Relaxed structures: CoNiAs

In CoNiAs, every Ni atom was replaced by Cu or Pt. Each began in the structure of CoNiAs, and the atoms and the lattice relaxed within its symmetry.

CoNiAs (P4/nmm), unstable to distortion according to a learned potential, relaxed in PBEsol:
{"group": "P4/nmm", "origin": 2, "cell": {"a": 3.55, "c": 5.712}, "sites": [["As", "2c", 0.25, 0.25, 0.2581], ["Co", "2a", 0.25, 0.75, 0], ["Ni", "2c", 0.25, 0.25, 0.6545]]}

CoPtAs (P4/nmm), unstable to distortion according to a learned potential, relaxed in PBEsol:
{"group": "P4/nmm", "origin": 2, "cell": {"a": 3.696, "c": 5.952}, "sites": [["As", "2c", 0.25, 0.25, 0.2325], ["Co", "2a", 0.25, 0.75, 0], ["Pt", "2c", 0.25, 0.25, 0.6362]]}

CoPtAs (P4/nmm), held on the lattice of CoNiAs, relaxed in r2SCAN:
{"group": "P4/nmm", "origin": 2, "cell": {"a": 3.571, "c": 5.726}, "sites": [["As", "2c", 0.25, 0.25, 0.2332], ["Co", "2a", 0.25, 0.75, 0], ["Pt", "2c", 0.25, 0.25, 0.6393]]}

CoPtAs (P4/nmm), held on the lattice of CoNiAs, relaxed in PBEsol:
{"group": "P4/nmm", "origin": 2, "cell": {"a": 3.55, "c": 5.712}, "sites": [["As", "2c", 0.25, 0.25, 0.2343], ["Co", "2a", 0.25, 0.75, 0], ["Pt", "2c", 0.25, 0.25, 0.64]]}
